HfZr2CrN4 (P4mm)

HfZr2CrN4 was modelled from HfZr2VN4 (P4mm; itself made from HfN by substitution) by replacing V by Cr.

Method
We optimised the atoms and lattice with plane-wave PBE in VASP, keeping the symmetry. For comparison we relaxed it with the machine-learned potential MACE-MPA-0.

Computing times, on virtual CPUs of a shared server
Method | k-points | One run
PBE (VASP) | 12×12×4 | 5.3 min on 2 CPUs
LAK (VASP) | 12×12×4 | 6 min on 8 CPUs
MACE-MPA-0 | n/a | under 1 s on 1 CPU
One run is the wall time to compute the 8-atom cell from scratch, at fixed geometry with those k-points, plus any analysis of its bands, orbitals and charges, which differs between methods.

The density of states is a broadened average over interpolated bands, and can be 20% or more from the value at the Fermi level itself. Bulk HfZr2CrN4 was computed with parallel spins. At its relaxed geometry under PBE, the lower of two antiparallel starts ends about 25 meV per magnetic atom lower, so the moment, gap and stability given are not the ground state's.

Structure
The crystal is tetragonal (P4mm). Its primitive cell in extended XYZ format, in Å:
8
Lattice="-3.2013 0 0 0 -3.2013 0 0 0 8.9275" pbc="T T T"
N 0 0 2.251
N -1.601 -1.601 4.368
N 0 0 6.662
N -1.601 -1.601 0.107
Cr -1.601 -1.601 2.223
Zr 0 0 0.105
Zr -1.601 -1.601 6.712
Hf 0 0 4.354

Properties
Property | PBE | MACE-MPA-0
Formation energy (eV/atom) | −1.413 | −1.416
Spin moment per atom (μB) | 0.35 | n/a
Volume per atom (Å³) | 11.44 | 11.41
Bulk modulus (GPa) | n/a | 252
Density of states at E_F (states/eV per atom) | 0.35 | n/a

It has no band gap in PBE, and the states at the Fermi level are mainly Cr d and Zr d.

Stability
At 0 K, MACE-MPA-0 finds no imaginary vibration in a supercell of 32 atoms.